EuCuSH (P4/nmm)

This crystal was modelled from EuCuSF (P4/nmm) by replacing F by H.

Structure relaxed by PBEsol in the program VASP. Also run on that structure: r2SCAN (VASP) and Hartree-Fock (VASP). Relaxed separately: the machine-learned potential SevenNet-l3i5.

Computing times, on virtual CPUs of a shared Intel Xeon server
Method | k-points | One run
PBEsol (VASP) | 7×7×3 | 3.7 min on 8 CPUs
r2SCAN (VASP) | 7×7×3 | 25 min on 4 CPUs
Hartree-Fock (VASP) | 4×4×2 | 15 min on 16 CPUs
HSE06 (VASP) | 4×4×2 | 7.8 min on 16 CPUs
SevenNet-l3i5 | n/a | under 1 s on 1 CPU
One run is the wall time to compute the 8-atom cell from scratch, at fixed geometry with those k-points, plus any analysis of its bands, orbitals and charges, which differs between methods.

The formation energy's elemental references include the S8 molecule. PBEsol: Without U the 4f levels lie too near the Fermi level. r2SCAN: Without U the 4f levels lie too near the Fermi level. Hartree-Fock: An open 4f shell can settle in one of several states. Hartree-Fock is exact exchange with no correlation, and so no screening. Hartree-Fock typically makes a semiconductor's gap 5.9 eV too wide. The spins were started parallel, and another order may lie lower.

The crystal is tetragonal (P4/nmm). Its primitive cell in extended XYZ format, in Å:
8
Lattice="0 3.7812 0 0 0 3.7812 8.1871 0 0" pbc="T T T"
H 4.094 0 0
H 4.094 1.891 1.891
S 6.732 1.891 0
S 1.455 0 1.891
Cu 0 0 0
Cu 0 1.891 1.891
Eu 2.706 1.891 0
Eu 5.481 0 1.891

Eu has 4 H at 2.35 Å.

Property | Method and value
Band gap (eV) | PBEsol gives 0.00, r2SCAN gives 0.14, Hartree-Fock gives 9.37
Formation energy (eV/atom) | PBEsol gives −0.924, SevenNet-l3i5 gives −0.837
Spin moment per atom (μB) | PBEsol gives 1.75, r2SCAN gives 1.75, Hartree-Fock gives 1.75
Volume per atom (Å³) | PBEsol gives 14.63, SevenNet-l3i5 gives 16.00
Bulk modulus (GPa) | SevenNet-l3i5 gives 71

It has no band gap in PBEsol.

At 0 K, SevenNet-l3i5 finds no imaginary vibration in a supercell of 32 atoms.